Monoclinic LaZr7Si8 from first principles

This crystal was modelled from HfSi (Pnma) by replacing 87.5% of the Hf by Zr in an ordered pattern, then replacing Hf by La.

How was it computed?
The geometry is from r2SCAN (VASP, 450 eV cutoff) under symmetry constraints. Values from PBEsol (VASP) and the machine-learned potential PET-OMAD-S follow a separate relaxation.

Computing times, on virtual CPUs of a shared Intel Xeon server
Method | k-points | One run
r2SCAN (VASP) | 5×5×4 | 8.3 min on 8 CPUs
PBEsol (VASP) | 5×5×4 | 3.3 min on 4 CPUs
TM (VASP) | 5×5×4 | 27 min on 6 CPUs
PET-OMAD-S | n/a | under 1 s on 1 CPU
One run is the wall time to compute the 16-atom cell from scratch, at fixed geometry with those k-points, plus any analysis of its bands, orbitals and charges, which differs between methods.

The density of states is a broadened average over interpolated bands, and can be 20% or more from the value at the Fermi level itself.

Where are the atoms?
data_LaZr7Si8
_symmetry_space_group_name_H-M 'Cm'
_symmetry_Int_Tables_number 8
_cell_length_a 10.839
_cell_length_b 7.648
_cell_length_c 7.181
_cell_angle_alpha 90
_cell_angle_beta 90.79
_cell_angle_gamma 90
loop_
_atom_site_label
_atom_site_fract_x
_atom_site_fract_y
_atom_site_fract_z
Si1 0.4449 0 0.9506
Si2 0.9451 0 0.9559
Si3 0.3078 0.2566 0.0324
Si4 0.1911 0.2544 0.5503
Si5 0.5649 0 0.4651
Si6 0.0496 0 0.4597
Zr1 0.1851 0 0.8242
Zr2 0.6857 0 0.8242
Zr3 0.0637 0.2512 0.1725
Zr4 0.4376 0.2529 0.68
La1 0.3134 0 0.3259
Zr5 0.8107 0 0.324

What is known of its stability?
At 0 K, PET-OMAD-S finds no imaginary vibration in a supercell of 64 atoms.

What does the calculation predict?
Formation energy (eV/atom): r2SCAN gives −0.874, PBEsol gives −0.919, PET-OMAD-S gives −0.914
Volume per atom (Å³): r2SCAN gives 18.60, PBEsol gives 18.18, PET-OMAD-S gives 18.15
Bulk modulus (GPa): PET-OMAD-S gives 126
Density of states within 0.4 eV of E_F (states/eV per atom): r2SCAN gives 0.37, PBEsol gives 0.39

It has no band gap in r2SCAN, and the states at the Fermi level are mainly Zr d.